Crystal record: W2Nb2SeTe7 (Pm)

This crystal was built from W2Mo2SeTe7 (Pm; itself made from MoTe2 by substitution) by replacing Mo by Nb.

How was it computed?
rev-vdW-DF2: plane-wave DFT (VASP), gave the structure

Computing times, on virtual CPUs of a shared server
Method | k-points | One run
rev-vdW-DF2 (VASP) | 5×9×3 | 2.8 min on 8 CPUs
One run is the wall time to compute the 12-atom cell from scratch, at fixed geometry with those k-points, plus any analysis of its bands, orbitals and charges, which differs between methods.

The density of states is a broadened average over interpolated bands, and can be 20% or more from the value at the Fermi level itself.

Where are the atoms?
The crystal is monoclinic (Pm). Its primitive cell in extended XYZ format, in Å:
12
Lattice="6.4892 0 0.1372 0 3.5146 0 -1.0293 0 13.339" pbc="T T T"
Se 3.223 1.757 4.809
Nb 3.827 0 6.589
Nb 4.34 1.757 13.386
Te 2.075 0 8.752
Te 3.685 0 1.572
Te 1.8 1.757 12.016
Te 0.553 1.757 2.123
Te 5.083 0 11.38
Te -0.028 0 5.19
Te 5.468 1.757 8.151
W 1.525 1.757 6.743
W 1.21 0 0.145

What does the calculation predict?
Method | Formation energy (eV/atom) | Volume per atom (Å³) | Density of states within 0.4 eV of E_F (states/eV per atom)
rev-vdW-DF2 | −0.310 | 25.39 | 0.41

It has no band gap in rev-vdW-DF2, and the states at the Fermi level are mainly Te p, Nb d and W d.